Computed properties of Ag4InGa (Cmcm)

The starting structure is a calculated one from the Alexandria database (agm005759633).

Structure relaxed by r2SCAN in a DFT program. Relaxed separately: PBEsol and the machine-learned potential PET-OMat-S.

Computing times, on virtual CPUs of a shared AMD EPYC server
Method | k-points | One run
r2SCAN | 5×5×7 | 82 s on 1 CPU
PBEsol | 5×5×7 | 48 s on 1 CPU
r2SCAN+D3(BJ) | 5×5×7 | 42 s on 1 CPU
HISS | 5×5×7 | 86 s on 8 CPUs
HSE06 | 5×5×7 | 71 s on 8 CPUs
PET-OMat-S | n/a | under 1 s on 1 CPU
One run is the wall time to compute the 12-atom cell from scratch, at fixed geometry with those k-points, plus any analysis of its bands, orbitals and charges, which differs between methods.

The density of states is a broadened average over interpolated bands, and can be 20% or more from the value at the Fermi level itself.

The crystal is orthorhombic (Cmcm). Its primitive cell in extended XYZ format, in Å:
12
Lattice="4.3207 -5.4959 0.0298 4.3207 5.4959 0.0298 -0.0315 0 4.5692" pbc="T T T"
Ga 4.297 4.813 3.457
Ga 4.313 -4.813 1.172
Ag 5.723 -3.639 3.466
Ag 2.886 3.639 1.162
Ag 2.871 -3.639 3.447
Ag 5.739 3.639 1.182
Ag 5.767 -0.806 3.467
Ag 2.842 0.806 1.162
Ag 2.827 -0.806 3.447
Ag 5.783 0.806 1.182
In 4.297 1.947 3.457
In 4.313 -1.947 1.172

Property | r2SCAN | PBEsol | PET-OMat-S
Formation energy (eV/atom) | 0.000 | −0.030 | −0.017
Volume per atom (Å³) | 18.08 | 17.52 | 18.78
Bulk modulus (GPa) | 87 | 97 | 72
Density of states within 0.4 eV of E_F (states/eV per atom) | 0.23 | 0.24 | n/a
Shear modulus (GPa) | 15 | 16 | 9
Debye temperature from elasticity (K) | 165 | 169 | 130

It has no band gap in r2SCAN. It has none in HISS or HSE06 either. With 6×6×9 k-points in place of 5×5×7, r2SCAN gives a shear modulus of 11 GPa and a Debye temperature from elasticity of 142 K.

At 0 K, PBEsol finds no imaginary vibration at the zone centre.